Relaxed structures: WSTe

In WSTe, one Te atom in 8 was replaced by P, Cl or As. All runs used one cell of 24 atoms, in which the atoms and the lattice relaxed.

WSTe (P-6m2), relaxed in r2SCAN+D3(BJ)-ATM (our DFT code):
{"group": "P-6m2", "cell": {"a": 3.339, "c": 13.457}, "sites": [["S", "2h", "1/3", "2/3", 0.1121], ["Te", "2g", 0, 0, 0.3602], ["W", "1a", 0, 0, 0], ["W", "1d", "1/3", "2/3", 0.5]]}

WSTe (P-6m2), relaxed in SCAN+rVV10 (VASP):
{"group": "P-6m2", "cell": {"a": 3.314, "c": 13.459}, "sites": [["S", "2i", "2/3", "1/3", 0.1122], ["Te", "2g", 0, 0, 0.3604], ["W", "1a", 0, 0, 0], ["W", "1f", "2/3", "1/3", 0.5]]}

WSTe (P-6m2), relaxed in HSE06+D3(BJ) (our DFT code):
{"group": "P-6m2", "cell": {"a": 3.271, "c": 12.734}, "sites": [["S", "2h", "1/3", "2/3", 0.3813], ["Te", "2g", 0, 0, 0.1477], ["W", "1b", 0, 0, 0.5], ["W", "1c", "1/3", "2/3", 0]]}

WSTe (P-6m2), relaxed in rev-vdW-DF2 (CP2K):
{"group": "P-6m2", "cell": {"a": 3.363, "c": 13.383}, "sites": [["S", "2h", "1/3", "2/3", 0.1133], ["Te", "2g", 0, 0, 0.3569], ["W", "1a", 0, 0, 0], ["W", "1d", "1/3", "2/3", 0.5]]}

P substituting for Te in WSTe (P-6m2), 1 in 8, relaxed in r2SCAN+D3(BJ) (our DFT code):
{"group": "P3m1", "cell": {"a": 6.571, "c": 13.386}, "sites": [["P", "1b", "1/3", "2/3", 0.3668], ["S", "1a", 0, 0, 0.1019], ["S", "1a", 0, 0, 0.8745], ["S", "3d", 0.0008, 0.5004, 0.1023], ["S", "3d", 0.5001, 0.0003, 0.8746], ["Te", "1b", "1/3", "2/3", 0.633], ["Te", "3d", 0.333, 0.1665, 0.6279], ["Te", "3d", 0.3348, 0.1674, 0.3422], ["W", "1a", 0, 0, 0.4857], ["W", "1b", "1/3", "2/3", 0.9881], ["W", "3d", 0.0103, 0.5051, 0.4849], ["W", "3d", 0.3335, 0.1668, 0.9884]]}

P substituting for Te in WSTe (P-6m2), 1 in 8, relaxed in rVV10 (our DFT code):
{"group": "P3m1", "cell": {"a": 6.681, "c": 13.493}, "sites": [["P", "1b", "1/3", "2/3", 0.3658], ["S", "1a", 0, 0, 0.1026], ["S", "1a", 0, 0, 0.8739], ["S", "3d", 0.0009, 0.5004, 0.103], ["S", "3d", 0.5001, 0.0003, 0.8739], ["Te", "1b", "1/3", "2/3", 0.6348], ["Te", "3d", 0.3332, 0.1666, 0.6292], ["Te", "3d", 0.3348, 0.1674, 0.3406], ["W", "1a", 0, 0, 0.4856], ["W", "1b", "1/3", "2/3", 0.9882], ["W", "3d", 0.0112, 0.5056, 0.4847], ["W", "3d", 0.3336, 0.1668, 0.9884]]}

P substituting for Te in WSTe (P-6m2), 1 in 8, relaxed in r2SCAN+D3(BJ)-ATM (our DFT code):
{"group": "P3m1", "cell": {"a": 6.585, "c": 13.518}, "sites": [["P", "1b", "1/3", "2/3", 0.3684], ["S", "1a", 0, 0, 0.1007], ["S", "1a", 0, 0, 0.8757], ["S", "3d", 0.0007, 0.5004, 0.101], ["S", "3d", 0.5001, 0.0003, 0.8757], ["Te", "1b", "1/3", "2/3", 0.6318], ["Te", "3d", 0.333, 0.1665, 0.6263], ["Te", "3d", 0.3349, 0.1674, 0.3438], ["W", "1a", 0, 0, 0.4857], ["W", "1b", "1/3", "2/3", 0.9881], ["W", "3d", 0.0107, 0.5053, 0.4849], ["W", "3d", 0.3335, 0.1668, 0.9883]]}

P substituting for Te in WSTe (P-6m2), 1 in 8, relaxed in SCAN+rVV10 (VASP):
{"group": "P3m1", "cell": {"a": 6.535, "c": 13.51}, "sites": [["P", "1b", "1/3", "2/3", 0.3696], ["S", "1a", 0, 0, 0.0994], ["S", "1a", 0, 0, 0.8737], ["S", "3d", 0.0006, 0.5003, 0.0996], ["S", "3d", 0.5001, 0.0002, 0.8736], ["Te", "1b", "1/3", "2/3", 0.6327], ["Te", "3d", 0.3331, 0.1666, 0.6282], ["Te", "3d", 0.3346, 0.1673, 0.3456], ["W", "1a", 0, 0, 0.4877], ["W", "1b", "1/3", "2/3", 0.9864], ["W", "3d", 0.0094, 0.5047, 0.4866], ["W", "3d", 0.3335, 0.1668, 0.9866]]}

Cl substituting for Te in WSTe (P-6m2), 1 in 8, relaxed in r2SCAN+D3(BJ) (our DFT code):
{"group": "P3m1", "cell": {"a": 6.623, "c": 13.335}, "sites": [["Cl", "1b", "1/3", "2/3", 0.3444], ["S", "1a", 0, 0, 0.1031], ["S", "1a", 0, 0, 0.8757], ["S", "3d", 0.0006, 0.5003, 0.103], ["S", "3d", 0.5005, 0.001, 0.8761], ["Te", "1b", "1/3", "2/3", 0.6475], ["Te", "3d", 0.3383, 0.1692, 0.3474], ["Te", "3d", 0.3426, 0.1713, 0.6204], ["W", "1a", 0, 0, 0.4848], ["W", "1b", "1/3", "2/3", 0.9891], ["W", "3d", 0.0455, 0.5227, 0.4854], ["W", "3d", 0.3334, 0.1667, 0.9897]]}

Cl substituting for Te in WSTe (P-6m2), 1 in 8, relaxed in rVV10 (our DFT code):
{"group": "P3m1", "cell": {"a": 6.732, "c": 13.443}, "sites": [["Cl", "1b", "1/3", "2/3", 0.3415], ["S", "1a", 0, 0, 0.104], ["S", "1a", 0, 0, 0.8752], ["S", "3d", 0.0006, 0.5003, 0.104], ["S", "3d", 0.5005, 0.0011, 0.8757], ["Te", "1b", "1/3", "2/3", 0.6494], ["Te", "3d", 0.3381, 0.1691, 0.3456], ["Te", "3d", 0.3419, 0.171, 0.6216], ["W", "1a", 0, 0, 0.4846], ["W", "1b", "1/3", "2/3", 0.9895], ["W", "3d", 0.0458, 0.5229, 0.4852], ["W", "3d", 0.3335, 0.1667, 0.9899]]}

Cl substituting for Te in WSTe (P-6m2), 1 in 8, relaxed in r2SCAN+D3(BJ)-ATM (our DFT code):
{"group": "P3m1", "cell": {"a": 6.636, "c": 13.487}, "sites": [["Cl", "1b", "1/3", "2/3", 0.346], ["S", "1a", 0, 0, 0.1019], ["S", "1a", 0, 0, 0.8772], ["S", "3d", 0.0006, 0.5003, 0.1018], ["S", "3d", 0.5005, 0.0009, 0.8776], ["Te", "1b", "1/3", "2/3", 0.6457], ["Te", "3d", 0.3384, 0.1692, 0.3488], ["Te", "3d", 0.3426, 0.1713, 0.6186], ["W", "1a", 0, 0, 0.4847], ["W", "1b", "1/3", "2/3", 0.9893], ["W", "3d", 0.046, 0.523, 0.4853], ["W", "3d", 0.3333, 0.1666, 0.9898]]}

Cl substituting for Te in WSTe (P-6m2), 1 in 8, relaxed in SCAN+rVV10 (VASP):
{"group": "P3m1", "cell": {"a": 6.589, "c": 13.458}, "sites": [["Cl", "1b", "1/3", "2/3", 0.3411], ["S", "1a", 0, 0, 0.1044], ["S", "1a", 0, 0, 0.879], ["S", "3d", 0.0006, 0.5003, 0.1043], ["S", "3d", 0.5004, 0.0008, 0.8792], ["Te", "1b", "1/3", "2/3", 0.6441], ["Te", "3d", 0.3385, 0.1693, 0.3472], ["Te", "3d", 0.3429, 0.1714, 0.6167], ["W", "1a", 0, 0, 0.4827], ["W", "1b", "1/3", "2/3", 0.9914], ["W", "3d", 0.0466, 0.5233, 0.4834], ["W", "3d", 0.3335, 0.1667, 0.9919]]}

As substituting for Te in WSTe (P-6m2), 1 in 8, relaxed in r2SCAN+D3(BJ) (our DFT code):
{"group": "P3m1", "cell": {"a": 6.584, "c": 13.38}, "sites": [["As", "1b", "1/3", "2/3", 0.3555], ["S", "1a", 0, 0, 0.102], ["S", "1a", 0, 0, 0.8748], ["S", "3d", 0.0006, 0.5003, 0.1023], ["S", "3d", 0.5001, 0.0002, 0.8748], ["Te", "1b", "1/3", "2/3", 0.6317], ["Te", "3d", 0.3337, 0.1669, 0.6287], ["Te", "3d", 0.3343, 0.1672, 0.3435], ["W", "1a", 0, 0, 0.4862], ["W", "1b", "1/3", "2/3", 0.9884], ["W", "3d", 0.0073, 0.5037, 0.486], ["W", "3d", 0.3335, 0.1668, 0.9885]]}

As substituting for Te in WSTe (P-6m2), 1 in 8, relaxed in rVV10 (our DFT code):
{"group": "P3m1", "cell": {"a": 6.695, "c": 13.49}, "sites": [["As", "1b", "1/3", "2/3", 0.3529], ["S", "1a", 0, 0, 0.1027], ["S", "1a", 0, 0, 0.8742], ["S", "3d", 0.0006, 0.5003, 0.103], ["S", "3d", 0.5001, 0.0002, 0.8742], ["Te", "1b", "1/3", "2/3", 0.6338], ["Te", "3d", 0.334, 0.167, 0.6301], ["Te", "3d", 0.3343, 0.1671, 0.3422], ["W", "1a", 0, 0, 0.4863], ["W", "1b", "1/3", "2/3", 0.9884], ["W", "3d", 0.0087, 0.5043, 0.486], ["W", "3d", 0.3335, 0.1668, 0.9886]]}

As substituting for Te in WSTe (P-6m2), 1 in 8, relaxed in r2SCAN+D3(BJ)-ATM (our DFT code):
{"group": "P3m1", "cell": {"a": 6.595, "c": 13.52}, "sites": [["As", "1b", "1/3", "2/3", 0.3569], ["S", "1a", 0, 0, 0.1008], ["S", "1a", 0, 0, 0.876], ["S", "3d", 0.0005, 0.5002, 0.101], ["S", "3d", 0.5001, 0.0001, 0.876], ["Te", "1b", "1/3", "2/3", 0.6304], ["Te", "3d", 0.3337, 0.1669, 0.6273], ["Te", "3d", 0.3343, 0.1672, 0.3451], ["W", "1a", 0, 0, 0.4863], ["W", "1b", "1/3", "2/3", 0.9884], ["W", "3d", 0.0075, 0.5038, 0.4861], ["W", "3d", 0.3335, 0.1668, 0.9885]]}

As substituting for Te in WSTe (P-6m2), 1 in 8, relaxed in SCAN+rVV10 (VASP):
{"group": "P3m1", "cell": {"a": 6.547, "c": 13.473}, "sites": [["As", "1b", "1/3", "2/3", 0.3588], ["S", "1a", 0, 0, 0.0992], ["S", "1a", 0, 0, 0.8731], ["S", "3d", 0.0004, 0.5002, 0.0994], ["S", "3d", 0.5001, 0.0001, 0.8731], ["Te", "1b", "1/3", "2/3", 0.6322], ["Te", "3d", 0.3337, 0.1669, 0.6299], ["Te", "3d", 0.3342, 0.1671, 0.347], ["W", "1a", 0, 0, 0.4887], ["W", "1b", "1/3", "2/3", 0.9861], ["W", "3d", 0.0062, 0.5031, 0.4884], ["W", "3d", 0.3335, 0.1668, 0.9862]]}

As substituting for Te in WSTe (P-6m2), 1 in 8, relaxed in HSE06+D3(BJ) (our DFT code):
{"group": "P3m1", "cell": {"a": 6.462, "c": 12.791}, "sites": [["As", "1b", "1/3", "2/3", 0.3481], ["S", "1a", 0, 0, 0.1074], ["S", "1a", 0, 0, 0.8693], ["S", "3d", 0.001, 0.5005, 0.1078], ["S", "3d", 0.5001, 0.0003, 0.8693], ["Te", "1b", "1/3", "2/3", 0.6383], ["Te", "3d", 0.334, 0.167, 0.6353], ["Te", "3d", 0.3341, 0.1671, 0.3374], ["W", "1a", 0, 0, 0.4865], ["W", "1b", "1/3", "2/3", 0.9882], ["W", "3d", 0.007, 0.5035, 0.486], ["W", "3d", 0.3336, 0.1668, 0.9885]]}

As substituting for Te in WSTe (P-6m2), 1 in 8, relaxed in rev-vdW-DF2 (CP2K):
{"group": "P3m1", "cell": {"a": 6.641, "c": 13.449}, "sites": [["As", "1b", "1/3", "2/3", 0.353], ["S", "1a", 0, 0, 0.1021], ["S", "1a", 0, 0, 0.8749], ["S", "3d", 0.0006, 0.5003, 0.1024], ["S", "3d", 0.5001, 0.0002, 0.8749], ["Te", "1b", "1/3", "2/3", 0.6345], ["Te", "3d", 0.3341, 0.167, 0.6302], ["Te", "3d", 0.3342, 0.1671, 0.3418], ["W", "1a", 0, 0, 0.4861], ["W", "1b", "1/3", "2/3", 0.9885], ["W", "3d", 0.0096, 0.5048, 0.4858], ["W", "3d", 0.3335, 0.1668, 0.9886]]}
